Relaxed structures: TaNbWAl9

One point defect at a time was put into TaNbWAl9: Ta-on-Al antisite (next to 8 Al, 1 Nb, 1 Ta and 2 W); W-on-Al antisite (next to 8 Al, 2 Nb and 2 Ta). The perfect cell has 36 atoms. Its lattice was held, and the atoms relaxed.

A neutral Ta-on-Al antisite (next to 8 Al, 1 Nb, 1 Ta and 2 W) in TaNbWAl9 (Fmm2), 36-atom cell, relaxed in r2SCAN:
{"group": "Fmm2", "cell": {"a": 8.438, "b": 16.209, "c": 16.209}, "sites": [["Al", "4a", 0, 0, 0.5019], ["Al", "4a", 0, 0, 0.8313], ["Al", "8b", 0.25, 0.25, 0.084], ["Al", "8b", 0.25, 0.25, 0.2493], ["Al", "8b", 0.25, 0.25, 0.4169], ["Al", "8c", 0, 0.1657, 0.6667], ["Al", "8c", 0, 0.166, 0.0013], ["Al", "8c", 0, 0.1662, 0.3322], ["Al", "16e", 0.2487, 0.0831, 0.0839], ["Al", "16e", 0.2487, 0.0829, 0.2492], ["Al", "16e", 0.2499, 0.0834, 0.4167], ["Nb", "4a", 0, 0, 0.336], ["Nb", "8c", 0, 0.1666, 0.8321], ["Ta", "4a", 0, 0, 0.1662], ["Ta", "4a", 0, 0, 0.9968], ["Ta", "8c", 0, 0.1668, 0.5009], ["W", "4a", 0, 0, 0.6671], ["W", "8c", 0, 0.1692, 0.1671]]}

A neutral Ta-on-Al antisite (next to 8 Al, 1 Nb, 1 Ta and 2 W) in TaNbWAl9 (Fmm2), 36-atom cell, relaxed in PBEsol:
{"group": "Fmm2", "cell": {"a": 8.436, "b": 16.181, "c": 16.18}, "sites": [["Al", "4a", 0, 0, 0.1686], ["Al", "4a", 0, 0, 0.498], ["Al", "8b", 0.25, 0.25, 0.0835], ["Al", "8b", 0.25, 0.25, 0.2506], ["Al", "8b", 0.25, 0.25, 0.4161], ["Al", "8c", 0, 0.1658, 0.3334], ["Al", "8c", 0, 0.1661, 0.6679], ["Al", "8c", 0, 0.1663, 0.9989], ["Al", "16e", 0.2482, 0.0831, 0.7506], ["Al", "16e", 0.2482, 0.083, 0.916], ["Al", "16e", 0.2499, 0.0834, 0.0833], ["Nb", "4a", 0, 0, 0.0025], ["Nb", "8c", 0, 0.1665, 0.4988], ["Ta", "4a", 0, 0, 0.6635], ["Ta", "4a", 0, 0, 0.833], ["Ta", "8c", 0, 0.1667, 0.1675], ["W", "4a", 0, 0, 0.3339], ["W", "8c", 0, 0.1688, 0.8338]]}

A neutral W-on-Al antisite (next to 8 Al, 2 Nb and 2 Ta) in TaNbWAl9 (Fmm2), 36-atom cell, relaxed in r2SCAN:
36
Lattice="0 -8.4375 0 -8.1044 4.2188 0 0 4.2188 -8.1046" pbc="T T T"
Al -4.076 -2.102 -6.781
Al -1.351 -2.109 -6.767
Al -6.73 2.102 -6.781
Al -1.351 2.109 -6.752
Al -4.033 2.101 -6.747
Al -6.773 6.336 -6.747
Ta -2.717 -4.201 -5.413
Al -0.012 -4.118 -5.402
Al -2.69 -0.101 -5.402
Ta -5.403 0 -5.429
Ta -8.089 4.201 -5.413
Al -5.403 4.219 -5.405
Al -6.761 -2.109 -4.051
Al -4.05 -2.103 -4.053
W -1.351 -2.109 -4.071
Al -6.756 2.103 -4.053
Al -4.045 2.109 -4.051
Al -1.351 2.109 -4.056
Nb -5.403 -4.219 -2.671
Al -2.682 -4.118 -2.698
Al -0.02 -0.101 -2.698
Nb -8.078 -0.001 -2.674
Al -5.403 0 -2.702
Nb -2.728 0.001 -2.674
Al -1.351 -6.328 -1.35
Al -6.774 -2.12 -1.356
Al -1.351 -2.109 -1.353
Al -4.032 2.12 -1.356
Al -4.077 -2.114 -1.32
Al -6.729 2.114 -1.32
W -8.074 -4.223 -0.004
Al -5.403 -4.219 -0.002
W -2.732 -4.215 -0.004
Al -0.02 -4.224 0
W -5.403 0 -0.009
Al -2.682 0.005 0

A neutral W-on-Al antisite (next to 8 Al, 2 Nb and 2 Ta) in TaNbWAl9 (Fmm2), 36-atom cell, relaxed in PBEsol:
36
Lattice="0 -8.4365 0 -8.0906 4.2182 0 0 4.2182 -8.0902" pbc="T T T"
Al -4.07 -2.102 -6.77
Al -1.348 -2.109 -6.751
Al -6.718 2.102 -6.77
Al -4.026 2.102 -6.736
Al -1.348 2.109 -6.739
Al -6.762 6.335 -6.736
Ta -2.711 -4.195 -5.398
Al -0.013 -4.119 -5.392
Al -2.684 -0.1 -5.392
Ta -5.394 0 -5.416
Ta -8.076 4.195 -5.398
Al -5.394 4.218 -5.398
W -1.348 -2.109 -4.062
Al -6.75 -2.109 -4.044
Al -4.04 -2.103 -4.044
Al -6.747 2.103 -4.044
Al -4.037 2.109 -4.044
Al -1.348 2.109 -4.048
Nb -5.394 -4.218 -2.67
Al -2.676 -4.119 -2.691
Al -0.021 -0.1 -2.691
Nb -8.064 0.003 -2.675
Al -5.394 0 -2.695
Nb -2.723 -0.003 -2.675
Al -6.762 -2.12 -1.355
Al -1.348 -2.109 -1.354
Al -4.025 2.12 -1.355
Al -1.348 -6.327 -1.349
Al -4.07 -2.114 -1.319
Al -6.718 2.114 -1.319
W -8.059 -4.223 -0.004
Al -5.394 -4.218 -0.003
W -2.729 -4.214 -0.004
Al -0.02 -4.223 0
W -5.394 0 -0.011
Al -2.677 0.005 0
